BaRuTe (P-6m2)

This crystal was built from BaPtTe (P-6m2) by replacing Pt by Ru.

Method
We optimised the atoms and lattice with plane-wave r2SCAN in our DFT code, keeping the symmetry. For comparison we relaxed it with PBEsol (our DFT code).

Computing times, on virtual CPUs of a shared AMD EPYC server
Method | k-points | One run
r2SCAN (our DFT code) | 9×9×8 | 36 s on 1 CPU
r2SCAN (VASP) | 9×9×8 | not given
PBEsol (our DFT code) | 9×9×8 | 22 s on 1 CPU
r2SCAN+rVV10 (VASP) | 9×9×8 | not given
HSE06 (our DFT code) | 7×7×7 | 52 s on 2 CPUs
One run is the wall time to compute the 3-atom cell from scratch, at fixed geometry with those k-points, plus any analysis of its bands, orbitals and charges, which differs between methods.

The plasma energy is the unscreened one, from the bands' slopes on the Fermi surface, which was sampled on a fine grid of its own, and not on the k-mesh. It is not the plasmon's energy, which is shifted by transitions between bands. Among metals that have been measured, Drude fits to optical data mostly come within 10% of such values for simple and noble metals. They are up to about 40% lower for transition metals and their compounds, and lower still for strongly correlated ones. The mean over directions is a root mean square, and can be far from the value in any one direction: here the values in the basal plane and along c differ by a factor of up to 6.4. In so anisotropic a metal, the value for the direction that conducts least is rough, and can be off twofold or more. The product ρλ of resistivity and mean free path follows from the Fermi surface alone, which was sampled on a fine grid of its own, and not on the k-mesh. It assumes one mean free path λ for all electrons, and gives neither ρ nor λ by itself. The smaller it is, the less resistivity a thin film's or wire's surfaces add. As a guide to real films it is rough: among metals that have been measured, fits to resistivity against thickness match it for some, and are larger for most, at times tenfold. The mean over directions is a harmonic one, and can be far from the value in any one direction: here the values in the basal plane and along c differ more than tenfold.

Structure
{"space_group": "P-6m2 (No. 187)", "abc_angstrom": [4.485, 4.485, 5.004], "angles": [90, 90, 120], "sites": [["Te", "1f", 0.6667, 0.3333, 0.5], ["Ba", "1a", 0, 0, 0], ["Ru", "1d", 0.3333, 0.6667, 0.5]]}

Properties
Property | Method and value
Formation energy (eV/atom) | r2SCAN gives −0.514, PBEsol gives −0.383
Volume per atom (Å³) | r2SCAN gives 29.05, PBEsol gives 27.96
Drude plasma energy (mean over directions), in eV | r2SCAN gives 4.43, PBEsol gives 4.33
Resistivity times mean free path, ρλ (mean over directions), in 10⁻¹⁶ Ω m² | r2SCAN gives 12.1, PBEsol gives 12.1

It has no band gap in r2SCAN, and the states at the Fermi level are mainly Ru d. It has none in HSE06 either.

Stability
At 0 K, PBEsol finds an imaginary vibration in a supercell of 81 atoms, which may only come from too few k-points, though local-orbital LDA in the program SIESTA finds no imaginary vibration at the zone centre.